Crystal record: Sc3Bi2Te (P-3m1)

Sc3Bi2Te was derived from Y3Sb2Te (P-3m1) by replacing Y by Sc, then replacing Sb by Bi.

How was it computed?
We optimised the atoms and lattice with plane-wave r2SCAN in our DFT code, keeping the symmetry. For comparison we relaxed it with the hybrid HSE06 (our DFT code), PBEsol (our DFT code) and the machine-learned potential PET-OMAD-S.

Computing times, on virtual CPUs of a shared AMD EPYC server
Method | k-points | One run
r2SCAN (our DFT code) | 11×11×4 | 54 s on 1 CPU
r2SCAN (VASP) | 11×11×4 | not given
PBEsol (our DFT code) | 11×11×4 | 34 s on 1 CPU
r2SCAN+SOC (our DFT code) | 11×11×4 | 59 s on 2 CPUs
HSE06 (our DFT code) | 10×10×4 | 35 s on 8 CPUs
HSE12 (our DFT code) | 10×10×4 | 44 s on 8 CPUs
PET-OMAD-S | n/a | under 1 s on 1 CPU
One run is the wall time to compute the 6-atom cell from scratch, at fixed geometry with those k-points, plus any analysis of its bands, orbitals and charges, which differs between methods.

HSE06 tends to make a metal's bands too wide and its moments too large, so a GGA is often nearer to measurement. The density of states is a broadened average over interpolated bands, and can be 20% or more from the value at the Fermi level itself.

What does the calculation predict?
Property | Method and value
Formation energy (eV/atom) | r2SCAN gives −1.014, HSE06 gives −1.005, PBEsol gives −0.890, PET-OMAD-S gives −0.907
Volume per atom (Å³) | r2SCAN gives 26.61, HSE06 gives 26.30, PBEsol gives 25.60, PET-OMAD-S gives 25.50
Bulk modulus (GPa) | PET-OMAD-S gives 64
Density of states within 0.4 eV of E_F (states/eV per atom) | r2SCAN gives 0.47, HSE06 gives 0.36, PBEsol gives 0.45

It has no band gap in r2SCAN, and the states at the Fermi level are mainly Sc d. It has none in HSE06 or HSE12 either.

What is known of its stability?
At 0 K, PET-OMAD-S finds no imaginary vibration in a supercell of 24 atoms.

Where are the atoms?
{"space_group": "P-3m1 (No. 164)", "abc_angstrom": [4.221, 4.221, 10.344], "angles": [90, 90, 120], "sites": [["Sc", "1a", 0, 0, 0], ["Sc", "2d", 0.3333, 0.6667, 0.3321], ["Bi", "2d", 0.6667, 0.3333, 0.1678], ["Te", "1b", 0, 0, 0.5]]}